Relaxed structures: Bi2InGaO6

In Bi2InGaO6, one Bi atom in 6 (3-fold site) was replaced by Cd or Pb. All runs used one cell of 30 atoms, in which the atoms and the lattice relaxed.

Cd substituting for Bi (3-fold site) in Bi2InGaO6 (R3), 1 in 6, relaxed in PBE (Quantum ESPRESSO) (doubtful):
30
Lattice="-5.6858 0 0 2.8429 -4.9241 0 0 0 14.9281" pbc="T T T"
O -3.662 -3.246 0.014
O -1.044 -1.548 0.014
O -3.823 -0.13 0.014
Ga -2.843 -1.641 0.901
Bi 0 0 1.432
O -2.012 -2.927 2.388
O -4.371 -1.718 2.388
O -2.145 -0.279 2.388
Bi 0 -3.283 3.292
In -2.843 -1.641 4.1
O -1.056 -4.879 5.023
O 1.91 -3.399 5.023
O -0.854 -1.57 5.023
Ga 0 0 5.939
Bi 0 -3.283 6.569
O -2.133 -3.574 7.426
O -4.872 -1.29 7.426
O -1.524 -0.06 7.426
Bi -2.843 -1.641 8.346
In 0 0 9.147
O -0.847 -4.867 10.05
O 1.796 -3.224 10.05
O -0.949 -1.757 10.05
Ga 0 -3.283 10.978
Bi -2.843 -1.641 11.648
O 0.763 -4.62 12.418
O -1.54 -3.275 12.418
O 0.776 -1.953 12.418
Cd 0 0 13.141
In 0 -3.283 14.078
